Relaxed structures: Pd2InSb

Films of Pd2InSb with (100) faces were cut to different thicknesses. Each has the bulk's composition, and bare surfaces. Indices refer to the conventional cell of the ordered crystal (Pmn21). The in-plane lattice was held at the bulk's, and all atoms relaxed.

The (100) surface of Pd2InSb (Pmn21), 3.9 Å film, relaxed in PBEsol (VASP):
8
Lattice="6.0975 0 0 0 6.3275 0 0 0 14.9688" pbc="T T F"
In 3.049 3.164 5.931
Sb 0 0 6.06
Pd 1.514 1.582 7.484
Pd 4.584 1.582 7.484
Pd 1.514 4.745 7.484
Pd 4.584 4.746 7.484
Sb 0 3.164 8.909
In 3.049 0 9.038

The (100) surface of Pd2InSb (Pmn21), 5.9 Å film, relaxed in PBEsol (VASP):
12
Lattice="6.0975 0 0 0 6.3275 0 0 0 16.9376" pbc="T T F"
Sb 5.694 0.517 6.428
In 2.669 2.632 6.58
Pd 1.594 5.141 6.622
Pd 4.703 4.387 6.683
Pd 1.317 1.134 8.469
Pd 4.591 1.914 8.469
Sb 0.394 3.748 8.469
In 3.397 5.816 8.469
Pd 4.703 4.387 10.254
Pd 1.594 5.141 10.315
In 2.669 2.632 10.357
Sb 5.694 0.517 10.51

The (100) surface of Pd2InSb (Pmn21), 7.9 Å film, relaxed in PBEsol (VASP):
16
Lattice="6.0975 0 0 0 6.3275 0 0 0 18.9064" pbc="T T F"
Sb 5.629 0.534 6.3
In 2.66 2.68 6.587
Pd 4.693 4.427 6.692
Pd 1.533 5.158 6.688
Pd 1.325 1.166 8.351
Pd 4.559 1.886 8.374
Sb 0.337 3.742 8.493
In 3.368 5.718 8.579
In 2.73 2.554 10.328
Sb 5.761 0.578 10.414
Pd 1.539 5.05 10.533
Pd 4.772 4.329 10.555
Pd 1.405 1.263 12.214
Pd 4.564 1.994 12.218
In 3.437 5.844 12.319
Sb 0.469 3.697 12.606
